Computed properties of Nb2MoAl (P42/mmc)

Nb2MoAl was built from Nb2MoRu (Fm-3m) by replacing Ru by Al, then rearranging the Mo and Al atoms into a pattern of space group P42/mmc.

How was it computed?
We optimised the atoms and lattice with plane-wave r2SCAN in our DFT code, keeping the symmetry. We then ran the hybrid HSE06 (our DFT code) on the result. For comparison we relaxed it with PBEsol (VASP) and the machine-learned potential PET-MAD-S 1.6.

Computing times, on virtual CPUs of a shared AMD EPYC server
Method | k-points | One run
r2SCAN (our DFT code) | 5×5×5 | 68 s on 1 CPU
r2SCAN (VASP) | 5×5×5 | not given
PBEsol (VASP) | 5×5×5 | not given
LAK (VASP) | 5×5×5 | not given
MS1 (VASP) | 5×5×5 | not given
HSE06 (our DFT code) | 5×5×5 | 79 s on 8 CPUs
PET-MAD-S 1.6 | n/a | under 1 s on 1 CPU
One run is the wall time to compute the 16-atom cell from scratch, at fixed geometry with those k-points, plus any analysis of its bands, orbitals and charges, which differs between methods.

HSE06 tends to make a metal's bands too wide and its moments too large, so a GGA is often nearer to measurement. The density of states is a broadened average over interpolated bands, and can be 20% or more from the value at the Fermi level itself.

Where are the atoms?
data_Nb2MoAl
_symmetry_space_group_name_H-M 'P42/mmc'
_symmetry_Int_Tables_number 131
_cell_length_a 6.489
_cell_length_b 6.489
_cell_length_c 6.398
_cell_angle_alpha 90
_cell_angle_beta 90
_cell_angle_gamma 90
loop_
_atom_site_label
_atom_site_fract_x
_atom_site_fract_y
_atom_site_fract_z
Nb1 0.2431 0.2431 0.25
Mo1 0 0.5 0
Mo2 0 0 0
Al1 0.5 0.5 0
Al2 0.5 0 0

What is known of its stability?
At 0 K, PET-MAD-S 1.6 finds no imaginary vibration at the zone centre. In r2SCAN another ordering, of space group P4/mmm, lies 34 meV/atom lower.

What does the calculation predict?
Formation energy (eV/atom): r2SCAN gives −0.161, PBEsol gives −0.120, PET-MAD-S 1.6 gives −0.187
Volume per atom (Å³): r2SCAN gives 16.84, PBEsol gives 16.46, PET-MAD-S 1.6 gives 16.76
Bulk modulus (GPa): PET-MAD-S 1.6 gives 162
Density of states within 0.4 eV of E_F (states/eV per atom): r2SCAN gives 0.72, HSE06 gives 0.56, PBEsol gives 0.78

It has no band gap in r2SCAN, and the states at the Fermi level are mainly Nb d. It has none in HSE06 either.